Computed properties of Sb6Te5Se (P3m1)

This crystal was modelled from Bi6Te5Se (P3m1; itself made from BiTe by substitution) by replacing Bi by Sb.

Method
Quantum ESPRESSO relaxed the cell in PBE+D3(BJ), with SPMS 1.0 norm-conserving PBE pseudopotentials, cutoffs of 70 Ry for the orbitals and 280 Ry for the density, and Gaussian smearing of 0.02 eV. That geometry also served for the hybrid HSE06+D3(BJ) (VASP) and all-electron LDA (FLEUR). A copy was also relaxed with PBE+D4 (VASP).

Computing times, on virtual CPUs of a shared server
Method | k-points | One run
PBE+D3(BJ) (Quantum ESPRESSO) | 7×7×1 | 4.5 min on 6 CPUs
PBE+D4 (VASP) | 7×7×1 | not given
LDA (FLEUR) | 7×7×1 | not given
r2SCAN+D3(BJ) (GPAW) | 7×7×1 | not given
HSE06+D3(BJ) (VASP) | 4×4×1 | not given
One run is the wall time to compute the 12-atom cell from scratch, at fixed geometry with those k-points, plus any analysis of its bands, orbitals and charges, which differs between methods.

The HSE06+D3(BJ) k-mesh misses a band edge, which was reached by a step of 0.39 eV along the PBE+D3(BJ) bands. Spin-orbit coupling is left out of the properties listed below, though the crystal holds Te.

Structure
The crystal is trigonal, P3m1 (No. 156), with a = 4.262 Å, c = 23.154 Å. Its sites are Se 1b (1/3, 2/3, 0.7894); Te 1b (1/3, 2/3, 0.0496), 1c (2/3, 1/3, 0.9382), 1a (0, 0, 0.6407), 1a (0, 0, 0.3683), 1c (2/3, 1/3, 0.2090); Sb 1b (1/3, 2/3, 0.2936), 1c (2/3, 1/3, 0.7152), 1a (0, 0, 0.8642), 1a (0, 0, 0.1238), 1c (2/3, 1/3, 0.4701), 1b (1/3, 2/3, 0.5379).

Properties
Method | Band gap (eV) | Formation energy (eV/atom) | Volume per atom (Å³)
PBE+D3(BJ) | n/a | −0.132 | 30.35
HSE06+D3(BJ) | 0.19 | n/a | n/a
PBE+D4 | 0.05 | −0.132 | 30.30
LDA | 0.04 | n/a | n/a